Relaxed structures: CaMgGe

Films of CaMgGe with (110) faces were cut to different thicknesses. Each has the bulk's composition, and bare surfaces. The in-plane lattice was held at the bulk's, and all atoms relaxed.

The (110) surface of CaMgGe (F-43m), 4.8 Å film, relaxed in PBE:
6
Lattice="6.7929 0 0 0 4.8033 0 0 0 15.4017" pbc="T T F"
Ca 5.017 0 6.248
Ge 3.285 2.402 6.629
Mg 1.887 0 6.937
Mg 5.283 2.402 8.465
Ge 6.682 0 8.773
Ca 1.62 2.402 9.154

The (110) surface of CaMgGe (F-43m), 9.6 Å film, relaxed in PBE:
12
Lattice="6.7929 0 0 0 4.8033 0 0 0 20.205" pbc="T T F"
Ca 5.105 0 6.297
Ge 3.36 2.402 6.522
Mg 1.994 0 6.889
Ge 6.708 0 8.789
Mg 5.007 2.402 8.762
Ca 1.601 2.402 9.03
Ca 4.997 0 11.175
Mg 1.611 0 11.443
Ge 3.311 2.402 11.416
Mg 5.39 2.402 13.316
Ge 6.757 0 13.683
Ca 1.709 2.402 13.908

The (110) surface of CaMgGe (F-43m), 14.4 Å film, relaxed in PBE:
18
Lattice="6.7929 0 0 0 4.8033 0 0 0 25.0083" pbc="T T F"
Ca 5.142 0 6.315
Ge 3.393 2.402 6.511
Mg 2.03 0 6.877
Ge 6.72 0 8.819
Mg 4.989 2.402 8.811
Ca 1.604 2.402 8.982
Ca 5.057 0 11.246
Ge 3.356 2.402 11.34
Mg 1.674 0 11.354
Ge 6.753 0 13.669
Mg 5.071 2.402 13.654
Ca 1.66 2.402 13.762
Ca 5.001 0 16.026
Mg 1.593 0 16.197
Ge 3.323 2.402 16.19
Mg 5.426 2.402 18.131
Ge 6.789 0 18.497
Ca 1.745 2.402 18.693

The (110) surface of CaMgGe (F-43m), 19.2 Å film, relaxed in PBE:
24
Lattice="6.7929 0 0 0 4.8033 0 0 0 29.8116" pbc="T T F"
Ca 5.156 0 6.316
Ge 3.406 2.402 6.509
Mg 2.044 0 6.876
Ge 6.729 0 8.824
Mg 4.994 2.402 8.817
Ca 1.612 2.402 8.975
Mg 1.693 0 11.342
Ca 5.075 0 11.259
Ge 3.372 2.402 11.329
Ge 6.755 0 13.687
Ca 1.659 2.402 13.726
Mg 5.054 2.402 13.686
Mg 1.657 0 16.125
Ca 5.055 0 16.086
Ge 3.359 2.402 16.124
Ge 6.769 0 18.482
Mg 5.09 2.402 18.469
Ca 1.678 2.402 18.553
Ca 5.009 0 20.837
Mg 1.598 0 20.994
Ge 3.333 2.402 20.988
Mg 5.441 2.402 22.936
Ge 0.01 0 23.303
Ca 1.759 2.402 23.495
